Tetragonal ZrRuRh2B from first principles

This crystal was built from ScRuRh2B (P4/mmm) by replacing Sc by Zr.

The geometry is from r2SCAN (our DFT code, 500 eV cutoff) under symmetry constraints. Values from PBEsol (our DFT code) follow a separate relaxation.

Computing times, on virtual CPUs of a shared AMD EPYC server
Method | k-points | One run
r2SCAN (our DFT code) | 10×10×10 | 44 s on 1 CPU
PBEsol (our DFT code) | 10×10×10 | 25 s on 1 CPU
revTPSS (VASP) | 10×10×10 | not given
OFR2 (VASP) | 10×10×10 | not given
HSE06 (our DFT code) | 8×8×8 | 33 s on 4 CPUs
HSE12+SOC (our DFT code) | 8×8×8 | 2.2 min on 12 CPUs
RPA@r2SCAN (VASP) | n/a | not given
One run is the wall time to compute the 5-atom cell from scratch, at fixed geometry with those k-points, plus any analysis of its bands, orbitals and charges, which differs between methods. The RPA's time for a cell covers about twenty starts of its program, on the primitive cell and several k-meshes, which count as one run.

The plasma energy is the unscreened one, from the bands' slopes on the Fermi surface, which was sampled on a fine grid of its own, and not on the k-mesh. It is not the plasmon's energy, which is shifted by transitions between bands. Among metals that have been measured, Drude fits to optical data mostly come within 10% of such values for simple and noble metals. They are up to about 40% lower for transition metals and their compounds, and lower still for strongly correlated ones. The mean over directions is a root mean square. The resistivity is only the part that phonons cause in a perfect, ordered crystal, by the Boltzmann equation with harmonic phonons and no thermal expansion. In tests, half of 74 compounds measured 1.1 to 2 times r2SCAN's value, or 1.2 to 2.1 times PBEsol's, in part from their defects. A quarter measured more, carbides often several times as much, and a few about a third less than was computed. The mean over directions is the inverse of the mean conductivity, and is near a polycrystal's value.

Property | Method and value
Formation energy (eV/atom) | r2SCAN gives −0.695, PBEsol gives −0.654
Volume per atom (Å³) | r2SCAN gives 13.84, PBEsol gives 13.62
Resistivity from phonons at 300 K (mean over directions), in μΩ cm | r2SCAN gives 36.4, PBEsol gives 31.1
Drude plasma energy (mean over directions), in eV | r2SCAN gives 3.63, PBEsol gives 3.70

It has no band gap in r2SCAN, and the states at the Fermi level are mainly Rh d and Ru d. It has none in HSE06 or HSE12+SOC either.

At 0 K, r2SCAN finds no imaginary vibration in a supercell of 135 atoms. The RPA's numerical error is about 5 meV per atom in a crystal with a clear gap and 15 in one without, or at times three times that, so it doesn't resolve smaller differences. In RPA@r2SCAN (VASP), at the r2SCAN geometry, this crystal's formation energy from the elements is −0.637 eV/atom.

data_ZrRuRh2B
_symmetry_space_group_name_H-M 'P4/mmm'
_symmetry_Int_Tables_number 123
_cell_length_a 4.09
_cell_length_b 4.09
_cell_length_c 4.136
_cell_angle_alpha 90
_cell_angle_beta 90
_cell_angle_gamma 90
loop_
_atom_site_label
_atom_site_fract_x
_atom_site_fract_y
_atom_site_fract_z
B1 0.5 0.5 0.5
Zr1 0 0 0
Ru1 0.5 0.5 0
Rh1 0 0.5 0.5